Crystal record: Cs2K2OsO4 (C2/m)

The starting structure is a calculated one, made by putting other elements into a structure from the Materials Project or the Crystallography Open Database and relaxing it with the learned potential PET-OMat.

Method
The geometry is from HSE06 (our DFT code, 420 eV cutoff) under symmetry constraints. Values from r2SCAN (our DFT code) and the machine-learned potential MACE-MPA-0 follow a separate relaxation.

Computing times, on virtual CPUs of a shared Intel Xeon server
Method | k-points | One run
HSE06 (our DFT code) | 5×5×4 | 2.8 min on 4 CPUs
r2SCAN (our DFT code) | 5×5×4 | 2.2 min on 2 CPUs
r2SCAN+D3(BJ) (our DFT code) | 5×5×4 | 2.3 min on 1 CPU
HISS (our DFT code) | 3×3×2 | 3.9 min on 1 CPU
MACE-MPA-0 | n/a | under 1 s on 1 CPU
One run is the wall time to compute the 9-atom cell from scratch, at fixed geometry with those k-points, plus any analysis of its bands, orbitals and charges, which differs between methods.

Spin-orbit coupling is left out of the properties listed below, though the crystal holds Os. Bulk Cs2K2OsO4 was computed with parallel spins. At its relaxed geometry under PBEsol, the lower of two antiparallel starts ends within 15 meV per magnetic atom, so the true order is left open.

Properties
Band gap (eV): HSE06 gives 1.95, r2SCAN gives 0.78
Formation energy (eV/atom): HSE06 gives −1.233, r2SCAN gives −1.417, MACE-MPA-0 gives −1.354
Spin moment per atom (μB): HSE06 gives 0.22, r2SCAN gives 0.22
Volume per atom (Å³): HSE06 gives 22.43, r2SCAN gives 22.06, MACE-MPA-0 gives 23.21

The hybrid HISS in our DFT code disagrees on the band gap, giving 2.78 eV. Local-orbital AM05 in the program SIESTA disagrees on the band gap, giving 0.20 eV.

Stability
At 0 K, PBEsol in our DFT code finds almost no stiffness against one strain.

Structure
The crystal is monoclinic (C2/m). Its primitive cell in extended XYZ format, in Å:
9
Lattice="4.7438 -3.2298 -0.0126 4.7438 3.2298 -0.0126 -1.6578 0 6.5929" pbc="T T T"
O 5.319 -1.896 1.19
O 2.511 1.896 5.378
O 2.511 -1.896 5.378
O 5.319 1.896 1.19
K 3.343 0 0.7
K 4.487 0 5.867
Cs 0.875 0 3.85
Cs 6.955 0 2.717
Os 0 0 0